Relaxed structures: NbSiC2

In NbSiC2, one Si atom in 7 was replaced by B, Al or Ga. All runs used one cell of 28 atoms, in which the atoms and the lattice relaxed.

B substituting for Si in NbSiC2 (R3m), 1 in 7, relaxed in PBEsol (Quantum ESPRESSO):
{"group": "R3", "cell": {"a": 8.361, "c": 16.427}, "sites": [["B", "3a", 0, 0, 0.9866], ["C", "3a", 0, 0, 0.3476], ["C", "3a", 0, 0, 0.8791], ["C", "9b", 0.0441, 0.2211, 0.0138], ["C", "9b", 0.0464, 0.2381, 0.5327], ["C", "9b", 0.1419, 0.7144, 0.8651], ["C", "9b", 0.145, 0.7177, 0.3495], ["Nb", "3a", 0, 0, 0.4786], ["Nb", "9b", 0.0473, 0.2373, 0.1426], ["Nb", "9b", 0.1505, 0.7142, 0.4815], ["Si", "9b", 0.0521, 0.2424, 0.651], ["Si", "9b", 0.1413, 0.7176, 0.983]]}

Ga substituting for Si in NbSiC2 (R3m), 1 in 7, relaxed in PBEsol (Quantum ESPRESSO):
{"group": "R3", "cell": {"a": 8.498, "c": 16.497}, "sites": [["C", "3a", 0, 0, 0.3481], ["C", "3a", 0, 0, 0.8582], ["C", "9b", 0.0454, 0.2353, 0.5332], ["C", "9b", 0.0516, 0.2554, 0.0186], ["C", "9b", 0.1398, 0.7099, 0.3491], ["C", "9b", 0.1416, 0.7139, 0.8653], ["Ga", "3a", 0, 0, 0.9871], ["Nb", "3a", 0, 0, 0.4785], ["Nb", "9b", 0.0476, 0.2391, 0.1463], ["Nb", "9b", 0.1422, 0.7161, 0.4794], ["Si", "9b", 0.0428, 0.2348, 0.6508], ["Si", "9b", 0.1433, 0.7126, 0.9834]]}
